Crystal record: TiRuAgAl (F-43m)

This crystal was derived from TaRuAgAl (F-43m; itself made from TaRu2Al by substitution) by replacing Ta by Ti.

Method
PBE: plane-wave DFT (GPAW), gave the structure
PET-OMAD-S: machine-learned potential, relaxed for itself
r2SCAN+rVV10: meta-GGA DFT (VASP), at the PBE geometry

Computing times, on virtual CPUs of a shared server
Method | k-points | One run
PBE (GPAW) | 11×11×11 | 46 s on 2 CPUs
r2SCAN+rVV10 (VASP) | 11×11×11 | not given
PET-OMAD-S | n/a | under 1 s on 1 CPU
One run is the wall time to compute the 4-atom cell from scratch, at fixed geometry with those k-points, plus any analysis of its bands, orbitals and charges, which differs between methods.

The density of states is a broadened average over interpolated bands, and can be 20% or more from the value at the Fermi level itself. The Fermi velocity is from interpolated bands, which at times puts it 10 to 20% too low.

Structure
Cubic, F-43m (No. 216), with a = 6.261 Å
Al 4b (0, 0, 1/2)
Ru 4c (1/4, 1/4, 1/4)
Ag 4d (1/4, 1/4, 3/4)
Ti 4a (0, 0, 0)

Properties
Formation energy (eV/atom): PBE gives −0.318, PET-OMAD-S gives −0.345
Volume per atom (Å³): PBE gives 15.34, PET-OMAD-S gives 14.71
Bulk modulus (GPa): PET-OMAD-S gives 166
Density of states at E_F (states/eV per atom): PBE gives 0.75, r2SCAN+rVV10 gives 0.68
Mean Fermi velocity (10⁵ m/s): PBE gives 3.6, r2SCAN+rVV10 gives 4.0

It has no band gap in PBE, and the states at the Fermi level are mainly Ti d and Ru d.

Stability
At 0 K, PET-OMAD-S finds no imaginary vibration in a supercell of 32 atoms.